Crystal record: Mg2TiTaN4 (P2/m)

The starting structure is a calculated one from the Alexandria database (agm004811226).

The geometry is from r2SCAN (our DFT code, 500 eV cutoff) under symmetry constraints. Values from PBEsol (our DFT code) and the machine-learned potential SevenNet-0 follow a separate relaxation.

Computing times, on virtual CPUs of a shared AMD EPYC server
Method | k-points | One run
r2SCAN (our DFT code) | 7×12×7 | 63 s on 1 CPU
r2SCAN (VASP) | 7×12×7 | not given
PBEsol (our DFT code) | 7×12×7 | 52 s on 1 CPU
MS-PBEl (VASP) | 7×12×7 | not given
SCAN (VASP) | 7×12×7 | not given
HSE06 (our DFT code) | 6×10×6 | 2.1 min on 4 CPUs
SevenNet-0 | n/a | under 1 s on 1 CPU
PBEsol+DMFT (w2dynamics) | 12×8×8 | not given
One run is the wall time to compute the 8-atom cell from scratch, at fixed geometry with those k-points, plus any analysis of its bands, orbitals and charges, which differs between methods. DMFT's k-points and times are for primitive cells, which can have fewer atoms, and one run covers its bands and all the iterations of its loop.

The resistivity is only the part that phonons cause in a perfect, ordered crystal, by the Boltzmann equation with harmonic phonons and no thermal expansion. In tests, half of 74 compounds measured 1.1 to 2 times r2SCAN's value, or 1.2 to 2.1 times PBEsol's, in part from their defects. A quarter measured more, carbides often several times as much, and a few about a third less than was computed. Spin-orbit coupling is left out, and can matter with Ta: in tests with Ta, W, Re, Ir and Pt, leaving it out put the resistivity 4 to 36% low. The mean over directions is the inverse of the mean conductivity, and is near a polycrystal's value.

The crystal is monoclinic (P2/m). Its primitive cell in POSCAR format:
Mg2TiTaN4
1.0
5.2531 0 0
0 3.0371 0
-1.7456 0 5.0653
N Mg Ti Ta
4 2 1 1
Direct
0.2453 0 0.7345
0.7547 0 0.2655
0.2539 0.5 0.2616
0.7461 0.5 0.7384
0 0 0
0.5 0.5 0
0 0.5 0.5
0.5 0 0.5

Property | r2SCAN | PBEsol | SevenNet-0
Formation energy (eV/atom) | −1.444 | −1.359 | −1.270
Volume per atom (Å³) | 10.10 | 10.00 | 10.34
Resistivity from phonons at 300 K (mean over directions), in μΩ cm | n/a | 40.7 | n/a
Bulk modulus (GPa) | n/a | 220 | 180

It has no band gap in r2SCAN, and the states at the Fermi level are mainly Ti d and Ta d. It has none in HSE06 either. Dynamical mean-field theory (PBEsol+DMFT in w2dynamics; U = 4.6 eV and J = 0.57 eV on Ti d; a static U of 6 eV on N p) describes the paramagnet at 600 K. Such results depend on U and J, and some true Mott insulators stay metals. The paramagnet is a Fermi liquid. It has a mass enhancement of 1.1 and no large unscreened d moment.

At 0 K, PBEsol finds no imaginary vibration in a supercell of 128 atoms.